Crystal record: AuAg9Bi2 (Cmmm)

This crystal was modelled from AuAg9In2 (Cmmm; itself made from Ag3In by substitution) by replacing In by Bi.

Method
The geometry is from r2SCAN (VASP, 450 eV cutoff) under symmetry constraints. Values from PBEsol (VASP) and the machine-learned potential PET-MAD-S 1.6 follow a separate relaxation.

Computing times, on virtual CPUs of a shared server
Method | k-points | One run
r2SCAN (VASP) | 5×5×7 | not given
r2SCAN (GPAW) | 5×5×7 | 28 min on 8 CPUs
PBEsol (VASP) | 5×5×7 | not given
rSCAN (VASP) | 5×5×7 | not given
PET-MAD-S 1.6 | n/a | under 1 s on 1 CPU
One run is the wall time to compute the 12-atom cell from scratch, at fixed geometry with those k-points, plus any analysis of its bands, orbitals and charges, which differs between methods.

The density of states is a broadened average over interpolated bands, and can be 20% or more from the value at the Fermi level itself. The k-mesh alone can make changes of about 3% in the density of states, so its trend here is hardly resolved.

Structure
{"space_group": "Cmmm (No. 65)", "abc_angstrom": [6.023, 18.123, 4.269], "angles": [90, 90, 90], "sites": [["Ag", "8q", 0.2628, 0.0781, 0.5], ["Ag", "2a", 0, 0, 0], ["Ag", "4i", 0, 0.3392, 0], ["Ag", "4f", 0.25, 0.25, 0.5], ["Bi", "4i", 0, 0.1645, 0], ["Au", "2b", 0, 0.5, 0]]}

Stability
At 0 K, PET-MAD-S 1.6 finds no imaginary vibration in a supercell of 48 atoms. In r2SCAN it is unstable against its elements.

Properties
Method | Formation energy (eV/atom) | Volume per atom (Å³) | Bulk modulus (GPa) | Density of states within 0.4 eV of E_F (states/eV per atom)
r2SCAN | 0.056 | 19.42 | n/a | 0.29
PBEsol | 0.038 | 18.64 | n/a | 0.29
PET-MAD-S 1.6 | 0.061 | 19.42 | 88 | n/a

It has no band gap in r2SCAN.